Relaxed structures: Ni2AgCuAl6

Shear strain was applied to Ni2AgCuAl6 between [0001] and [11-20]. The strain is the decrease of the right angle between them, in hundredths of a radian. Indices refer to the conventional cell of the ordered crystal (P3m1). Only the atoms relaxed in the strained cells.

Ni2AgCuAl6 (P3m1), relaxed in PBEsol (VASP):
{"group": "P3m1", "cell": {"a": 4.12, "c": 9.978}, "sites": [["Ag", "1c", "2/3", "1/3", 0.9197], ["Al", "1a", 0, 0, 0.0259], ["Al", "1a", 0, 0, 0.4968], ["Al", "1b", "1/3", "2/3", 0.3306], ["Al", "1b", "1/3", "2/3", 0.8061], ["Al", "1c", "2/3", "1/3", 0.189], ["Al", "1c", "2/3", "1/3", 0.6598], ["Cu", "1b", "1/3", "2/3", 0.0797], ["Ni", "1b", "1/3", "2/3", 0.5682], ["Ni", "1c", "2/3", "1/3", 0.4243]]}

Ni2AgCuAl6 (P3m1), +1.5% shear strain between [0001] and [11-20], relaxed in r2SCAN (VASP):
10
Lattice="0.0155 2.0614 -3.5704 0.0155 2.0614 3.5704 9.99 0.0749 0" pbc="T T T"
Al 1.901 2.079 -1.19
Ni 4.248 2.097 -1.19
Al 6.598 2.104 -1.19
Ag 9.194 2.13 -1.19
Al 4.962 0.038 0
Al 0.302 4.124 0
Cu 0.82 2.064 1.19
Al 3.324 2.093 1.19
Ni 5.696 2.101 1.19
Al 8.065 2.121 1.19

Ni2AgCuAl6 (P3m1), +1.5% shear strain between [0001] and [11-20], relaxed in PBEsol (VASP):
10
Lattice="0.0155 2.0601 -3.5682 0.0155 2.0601 3.5682 9.9778 0.0748 0" pbc="T T T"
Al 1.901 2.077 -1.189
Ni 4.249 2.096 -1.189
Al 6.599 2.103 -1.189
Ag 9.192 2.129 -1.189
Al 4.957 0.038 0
Al 0.289 4.121 0
Cu 0.81 2.062 1.189
Al 3.314 2.092 1.189
Ni 5.685 2.099 1.189
Al 8.059 2.12 1.189

Ni2AgCuAl6 (P3m1), +3% shear strain between [0001] and [11-20], relaxed in r2SCAN (VASP):
10
Lattice="0.0309 2.0614 -3.5704 0.0309 2.0614 3.5704 9.99 0.1498 0" pbc="T T T"
Al 1.917 2.096 -1.189
Ni 4.263 2.132 -1.19
Al 6.613 2.147 -1.19
Ag 9.209 2.199 -1.19
Al 4.962 0.075 0
Al 0.333 4.126 0.001
Cu 0.835 2.067 1.19
Al 3.339 2.124 1.19
Ni 5.711 2.141 1.19
Al 8.081 2.181 1.188

Ni2AgCuAl6 (P3m1), +3% shear strain between [0001] and [11-20], relaxed in PBEsol (VASP):
10
Lattice="0.0309 2.0601 -3.5682 0.0309 2.0601 3.5682 9.9778 0.1497 0" pbc="T T T"
Al 1.917 2.094 -1.188
Ni 4.264 2.131 -1.189
Al 6.614 2.146 -1.189
Ag 9.207 2.199 -1.189
Al 4.956 0.076 0
Al 0.321 4.122 0.001
Cu 0.825 2.065 1.189
Al 3.329 2.123 1.189
Ni 5.701 2.139 1.189
Al 8.074 2.18 1.188

Ni2AgCuAl6 (P3m1), +4.5% shear strain between [0001] and [11-20], relaxed in r2SCAN (VASP):
10
Lattice="0.0464 2.0614 -3.5704 0.0464 2.0614 3.5704 9.99 0.2246 0" pbc="T T T"
Al 0.318 2.066 -3.568
Al 1.933 2.113 -1.187
Ni 4.279 2.167 -1.19
Al 6.629 2.189 -1.189
Ag 9.224 2.268 -1.19
Al 4.961 0.113 0
Cu 0.851 2.071 1.19
Al 3.354 2.155 1.189
Ni 5.727 2.181 1.189
Al 8.097 2.24 1.186

Ni2AgCuAl6 (P3m1), +4.5% shear strain between [0001] and [11-20], relaxed in PBEsol (VASP):
10
Lattice="0.0464 2.0601 -3.5682 0.0464 2.0601 3.5682 9.9778 0.2245 0" pbc="T T T"
Al 1.933 2.111 -1.187
Ni 4.28 2.167 -1.189
Al 6.63 2.188 -1.188
Ag 9.222 2.268 -1.189
Al 4.956 0.113 0
Al 0.352 4.123 0.002
Cu 0.841 2.068 1.189
Al 3.345 2.154 1.188
Ni 5.716 2.179 1.188
Al 8.091 2.24 1.186
